Crystal record: Cs2LiBiCl6 (P4/mmm)

This crystal was modelled from Cs2LiBiI6 (P4/mmm; itself made from CsPbI3 by substitution) by replacing I by Cl.

The geometry is from PBEsol (VASP, 520 eV cutoff) under symmetry constraints. Single-point runs followed with the hybrid HSE06@PBE (GPAW). Values from the machine-learned potential PET-OMat-S follow a separate relaxation.

Computing times, on virtual CPUs of a shared server
Method | k-points | One run
PBEsol (VASP) | 4×4×2 | not given
HSE06@PBE (GPAW) | 2×2×1 | 30 s on 2 CPUs
PET-OMat-S | n/a | under 1 s on 1 CPU
One run is the wall time to compute the 10-atom cell from scratch, at fixed geometry with those k-points, plus any analysis of its bands, orbitals and charges, which differs between methods.

A machine-learned potential finds that this structure, once disturbed, distorts and gains at least 26 meV per atom. Spin-orbit coupling is left out of the properties listed below, though the crystal holds Bi.

The crystal is tetragonal (P4/mmm). Its primitive cell in POSCAR format:
Cs2LiBiCl6
1.0
5.3456 0 0
0 5.3456 0
0 0 10.8104
Li Cl Cs Bi
1 6 2 1
Direct
0 0 0
0 0.5 0
0.5 0 0
0 0 0.2557
0 0.5 0.5
0.5 0 0.5
0 0 0.7443
0.5 0.5 0.1966
0.5 0.5 0.8034
0 0 0.5

Li has 6 Cl at 2.67 to 2.76 Å; Bi has 6 Cl at 2.64 to 2.67 Å.

Property | PBEsol | HSE06@PBE | PET-OMat-S
Band gap (eV) | 1.31 | 2.36 | n/a
Formation energy (eV/atom) | −1.586 | n/a | −1.709
Volume per atom (Å³) | 30.89 | n/a | 33.48
Bulk modulus (GPa) | n/a | n/a | 17
Highest TO phonon at Γ (cm⁻¹) | 256 | n/a | 244

In PBEsol the gap is direct; the valence edge is mainly Cl p; the conduction edge is mainly Bi p.

At 0 K, PBEsol finds it unstable, with imaginary vibration at the zone centre (down to 57i cm⁻¹).